Computed properties of Ga3FeN4 (P-43m)

This crystal was modelled from CoN (F-43m) by replacing Co by Zn, then replacing Zn by Ga, then replacing 25% of the Ga by Fe in an ordered pattern.

The geometry is from r2SCAN (VASP, 520 eV cutoff) under symmetry constraints. Single-point runs followed with the hybrid HSE06 (VASP). Values from PBEsol (VASP) follow a separate relaxation.

Computing times, on virtual CPUs of a shared Intel Xeon server
Method | k-points | One run
r2SCAN (VASP) | 9×9×9 | 5.6 min on 1 CPU
PBEsol (VASP) | 9×9×9 | 2.5 min on 1 CPU
HSE06 (VASP) | 8×8×8 | 26 min on 16 CPUs
RPA@r2SCAN (VASP) | n/a | 74 min on 16 CPUs
One run is the wall time to compute the 8-atom cell from scratch, at fixed geometry with those k-points, plus any analysis of its bands, orbitals and charges, which differs between methods. HSE06 (VASP) takes its exact exchange from every second k-point along each axis. The RPA's time for a cell covers about twenty starts of its program, on the primitive cell and several k-meshes, which count as one run.

Bulk Ga3FeN4 was computed with parallel spins. At its relaxed geometry under PBEsol, the lower of two antiparallel starts ends about 125 meV per magnetic atom lower, so the moment, gap and stability given are not the ground state's.

The crystal is cubic (P-43m). Its primitive cell in POSCAR format:
Ga3FeN4
1.0
0 -4.5182 0
-4.5182 0 0
0 0 -4.5182
N Fe Ga
4 1 3
Direct
0.2514 0.2514 0.2514
0.2514 0.7486 0.7486
0.7486 0.2514 0.7486
0.7486 0.7486 0.2514
0 0 0
0 0.5 0.5
0.5 0 0.5
0.5 0.5 0

Band gap (eV): r2SCAN gives 1.00, HSE06 gives 2.45, PBEsol gives 0.05
Formation energy (eV/atom): r2SCAN gives −0.466, PBEsol gives −0.329
Spin moment per atom (μB): r2SCAN gives 0.63, HSE06 gives 0.62, PBEsol gives 0.62
Volume per atom (Å³): r2SCAN gives 11.53, PBEsol gives 11.41

In r2SCAN the valence edge is mainly N p; the conduction edge is mainly Fe d. In Quantum ESPRESSO, PBEsol gives a band gap of 0.14 eV (while in VASP it gives 0.05 eV). rSCAN in the program GPAW has no result, as it failed a test of convergence. PBEsol+DMFT in the program w2dynamics has no result, as it moved more charge than its fixed density allows.

At 0 K, PBEsol finds no imaginary vibration at the zone centre. Its r2SCAN energy of mixing from GaN and FeN in the F-43m structure is +50 meV/atom. The RPA's numerical error is about 5 meV per atom in a crystal with a clear gap and 15 in one without (40 in a magnetic metal), or at times three times that, so it doesn't resolve smaller differences. Its formation energies count from magnetic elements whose own energies can be 0.1 to 0.2 eV per atom off. In RPA@r2SCAN (VASP), at the r2SCAN geometry, this crystal's formation energy from the elements is −0.404 eV/atom, and its energy of mixing from GaN and FeN in the F-43m structure is 50.3 meV/atom.